Relaxed structures: Cu2Ga2S3Se

The S and Se atoms of Cu2Ga2S3Se were arranged in different patterns on the sites that they share. All patterns used one cell of 16 atoms with 8 of these sites, and the atoms and the lattice relaxed.

Cu2Ga2S3Se (P1), C2 order with 50% unlike pairs, relaxed in PBEsol (VASP):
16
Lattice="4.3484 -0.9907 -4.7477 4.3589 4.8642 0.0523 4.3562 -3.9142 4.8016" pbc="T T T"
Cu 8.38 3.062 -2.803
S 5.184 0.069 -2.348
Cu 7.355 -0.321 -1.839
S 8.44 1.54 -1.127
Ga 4.074 1.028 -0.58
Ga 10.605 1.008 -0.527
Se 7.325 -1.805 0.054
Se 5.152 3.079 0.053
Ga 9.572 -2.377 0.686
Ga 7.399 2.508 0.686
S 4.095 -0.393 1.233
S 10.627 -0.413 1.286
Cu 6.204 -0.832 1.946
S 7.368 1.04 2.453
Cu 9.538 0.65 2.962
S 6.264 -2.354 3.622

Cu2Ga2S3Se (C2), C2 order with 42% unlike pairs, relaxed in PBEsol (VASP):
{"group": "C2", "cell": {"a": 7.577, "b": 10.627, "c": 7.571, "beta": 90.2}, "sites": [["Cu", "2a", 0, 0.9582, 0], ["Cu", "2b", 0, 0.4431, 0.5], ["Cu", "4c", 0.2327, 0.1855, 0.2506], ["Ga", "2a", 0, 0.4417, 0], ["Ga", "2b", 0, 0.9475, 0.5], ["Ga", "4c", 0.247, 0.1912, 0.7488], ["S", "4c", 0.0006, 0.3185, 0.7478], ["S", "4c", 0.2481, 0.5674, 0.5012], ["S", "4c", 0.2488, 0.5686, 0.9998], ["Se", "4c", 0.0092, 0.817, 0.7565]]}
